Relaxed structures: Rh4CuZn3

One point defect at a time was put into Rh4CuZn3: Cu vacancy; Rh-on-Zn antisite (site 2 of 2). The perfect cell has 32 atoms. Its lattice was held, and the atoms relaxed.

Rh4CuZn3 (I4/mmm), relaxed in r2SCAN:
{"group": "I4/mmm", "cell": {"a": 4.206, "c": 11.91}, "sites": [["Cu", "2a", 0, 0, 0], ["Rh", "8g", 0, 0.5, 0.1241], ["Zn", "2b", 0, 0, 0.5], ["Zn", "4e", 0, 0, 0.2491]]}

Rh4CuZn3 (I4/mmm), relaxed in PBEsol:
{"group": "I4/mmm", "cell": {"a": 4.188, "c": 11.859}, "sites": [["Cu", "2a", 0, 0, 0], ["Rh", "8g", 0, 0.5, 0.124], ["Zn", "2b", 0, 0, 0.5], ["Zn", "4e", 0, 0, 0.2491]]}

A neutral Cu vacancy in Rh4CuZn3 (I4/mmm), 32-atom cell, relaxed in r2SCAN:
{"group": "I4/mmm", "cell": {"a": 5.949, "c": 23.821}, "sites": [["Cu", "2b", 0, 0, 0.5], ["Cu", "4d", 0, 0.5, 0.25], ["Rh", "16m", 0.2403, 0.2403, 0.0597], ["Rh", "16m", 0.2442, 0.2442, 0.3129], ["Zn", "4c", 0, 0.5, 0], ["Zn", "4e", 0, 0, 0.1268], ["Zn", "4e", 0, 0, 0.2472], ["Zn", "4e", 0, 0, 0.3815], ["Zn", "8g", 0, 0.5, 0.1241]]}

A neutral Cu vacancy in Rh4CuZn3 (I4/mmm), 32-atom cell, relaxed in PBEsol:
{"group": "I4/mmm", "cell": {"a": 5.923, "c": 23.718}, "sites": [["Cu", "2b", 0, 0, 0.5], ["Cu", "4d", 0, 0.5, 0.25], ["Rh", "16m", 0.2391, 0.2391, 0.0595], ["Rh", "16m", 0.243, 0.243, 0.3129], ["Zn", "4c", 0, 0.5, 0], ["Zn", "4e", 0, 0, 0.1272], ["Zn", "4e", 0, 0, 0.2465], ["Zn", "4e", 0, 0, 0.3822], ["Zn", "8g", 0, 0.5, 0.124]]}

A neutral Rh-on-Zn antisite (site 2 of 2) in Rh4CuZn3 (I4/mmm), 32-atom cell, relaxed in r2SCAN:
{"group": "I4mm", "cell": {"a": 5.949, "c": 23.821}, "sites": [["Cu", "2a", 0, 0, 0.248], ["Cu", "2a", 0, 0, 0.7511], ["Cu", "4b", 0, 0.5, 0.0008], ["Rh", "2a", 0, 0, 0.8741], ["Rh", "8c", 0.2452, 0.2452, 0.4385], ["Rh", "8c", 0.2469, 0.2469, 0.3114], ["Rh", "8c", 0.2471, 0.2471, 0.0623], ["Rh", "8c", 0.2474, 0.2474, 0.6877], ["Zn", "2a", 0, 0, 0.1269], ["Zn", "2a", 0, 0, 0.3742], ["Zn", "2a", 0, 0, 0.5033], ["Zn", "2a", 0, 0, 0.6243], ["Zn", "2a", 0, 0, 0.9981], ["Zn", "4b", 0, 0.5, 0.1245], ["Zn", "4b", 0, 0.5, 0.2491], ["Zn", "4b", 0, 0.5, 0.3755]]}

A neutral Rh-on-Zn antisite (site 2 of 2) in Rh4CuZn3 (I4/mmm), 32-atom cell, relaxed in PBEsol:
{"group": "I4mm", "cell": {"a": 5.923, "c": 23.718}, "sites": [["Cu", "2a", 0, 0, 0.2478], ["Cu", "2a", 0, 0, 0.7515], ["Cu", "4b", 0, 0.5, 0.0008], ["Rh", "2a", 0, 0, 0.8738], ["Rh", "8c", 0.2458, 0.2458, 0.4385], ["Rh", "8c", 0.2465, 0.2465, 0.3114], ["Rh", "8c", 0.247, 0.247, 0.0622], ["Rh", "8c", 0.247, 0.247, 0.6878], ["Zn", "2a", 0, 0, 0.127], ["Zn", "2a", 0, 0, 0.3744], ["Zn", "2a", 0, 0, 0.5031], ["Zn", "2a", 0, 0, 0.6242], ["Zn", "2a", 0, 0, 0.9981], ["Zn", "4b", 0, 0.5, 0.1245], ["Zn", "4b", 0, 0.5, 0.2492], ["Zn", "4b", 0, 0.5, 0.3756]]}
